Trigonal TaZr2S5Se from first principles

TaZr2S5Se was modelled from WMo2S5Se (P3m1; itself made from MoS2 by substitution) by replacing W by Ta, then replacing Mo by Zr.

Our DFT code relaxed the cell in rVV10, with our DFT code's soft PAW datasets, plane waves to 420 eV, Gaussian smearing of 0.1 eV. A copy was also relaxed with the hybrid HSE06+D3(BJ) (our DFT code) and r2SCAN+D3(BJ) (our DFT code).

Computing times, on virtual CPUs of a shared AMD EPYC server
Method | k-points | One run
rVV10 (our DFT code) | 12×12×2 | 41 s on 1 CPU
r2SCAN+D3(BJ) (our DFT code) | 12×12×2 | 37 s on 1 CPU
HSE06+D3(BJ) (our DFT code) | 11×11×2 | 67 s on 6 CPUs
One run is the wall time to compute the 9-atom cell from scratch, at fixed geometry with those k-points, plus any analysis of its bands, orbitals and charges, which differs between methods.

The formation energy's elemental references include the S8 molecule. HSE06+D3(BJ) (our DFT code): In tests on layered crystals, this functional made a layer's own lattice about 1% too small, and put the layers about 3% too close. HSE06+D3(BJ) tends to make a metal's bands too wide and its moments too large, so a GGA is often nearer to measurement. The density of states is a broadened average over interpolated bands, and can be 20% or more from the value at the Fermi level itself. The geometry comes from the rVV10 functional, which tends to make lattice constants too large, by up to about 3%.

Property | rVV10 | HSE06+D3(BJ) | r2SCAN+D3(BJ)
Formation energy (eV/atom) | −1.294 | −1.442 | −1.453
Volume per atom (Å³) | 22.28 | 20.48 | 21.83
Bulk modulus (GPa) | 45 | n/a | 44
Density of states at E_F (states/eV per atom) | 0.44 | 0.25 | 0.33
Shear modulus (GPa) | 21 | n/a | 24

It has no band gap in rVV10, and the states at the Fermi level are mainly Ta d and S p. It has none in HSE06+D3(BJ) either. The hybrid HSE06+D3(BJ) in the program VASP has no result, as it failed a test of convergence.

At 0 K, rVV10 finds no imaginary vibration at the zone centre.

The crystal is trigonal (P3m1). Its primitive cell in POSCAR format:
TaZr2S5Se
1.0
3.5338 0 0
-1.7669 3.0603 0
0 0 18.5438
S Se Zr Ta
5 1 2 1
Direct
0 0 0.576
0 0 0.7484
0.6667 0.3333 0.0925
0.3333 0.6667 0.2516
0.3333 0.6667 0.4161
0.6667 0.3333 0.9118
0 0 0.009
0.3333 0.6667 0.6624
0.6667 0.3333 0.3341